Orthorhombic Li2TaO3 from first principles

The starting structure is a calculated one from the Alexandria database (agm005690323).

HSE06: hybrid DFT (our DFT code), gave the structure
G0W0@r2SCAN: many-body GW (VASP), at the HSE06 geometry
r2SCAN: meta-GGA DFT (our DFT code), relaxed for itself
MACE-MPA-0: machine-learned potential, relaxed for itself

Computing times, on virtual CPUs of a shared AMD EPYC server
Method | k-points | One run
HSE06 (our DFT code) | 4×4×4 | 1.8 min on 2 CPUs
HSE06 (VASP) | 3×3×3 | not given
r2SCAN (our DFT code) | 4×4×4 | 43 s on 1 CPU
r2SCAN+rVV10 (our DFT code) | 4×4×4 | 22 s on 1 CPU
HSE12s (our DFT code) | 3×3×3 | 61 s on 2 CPUs
G0W0@r2SCAN (VASP) | 4×4×4 | not given
MACE-MPA-0 | n/a | under 1 s on 1 CPU
One run is the wall time to compute the 24-atom cell from scratch, at fixed geometry with those k-points, plus any analysis of its bands, orbitals and charges, which differs between methods. Semilocal runs correct the energies, forces and stresses of HSE06 (VASP) and HSE12s (our DFT code) for a coarse k-mesh, and a single run's time leaves them out.

The G0W0@r2SCAN gap is rough, as its basis and k-mesh aren't fully converged.

Property | Method and value
Band gap (eV) | HSE06 gives 1.55, G0W0@r2SCAN gives 1.91, r2SCAN gives 0.75
Formation energy (eV/atom) | HSE06 gives −2.443, r2SCAN gives −2.566, MACE-MPA-0 gives −2.482
Volume per atom (Å³) | HSE06 gives 9.53, r2SCAN gives 9.54, MACE-MPA-0 gives 9.80
Bulk modulus (GPa) | MACE-MPA-0 gives 109
Harmonic-mean hole mass (m_e) | r2SCAN gives 1.99
Shear modulus (GPa) | MACE-MPA-0 gives 71
Debye temperature from elasticity (K) | MACE-MPA-0 gives 498
Highest TO phonon at Γ (cm⁻¹) | MACE-MPA-0 gives 640

In HSE06 the gap is indirect.

At 0 K, PBEsol in our DFT code finds no imaginary vibration at the zone centre.

Orthorhombic, Fddd (No. 70, origin choice 1), with a = 6.125 Å, b = 8.556 Å, c = 17.467 Å
Li 16g (0, 0, 0.4224), 16g (0, 0, 0.2552)
O 16e (0.260, 0, 0), 32h (0.001, 0.229, 0.0876)
Ta 16g (0, 0, 0.0752)

Li has 6 O at 2.00 to 2.33 Å; Ta has 6 O at 1.97 to 2.16 Å.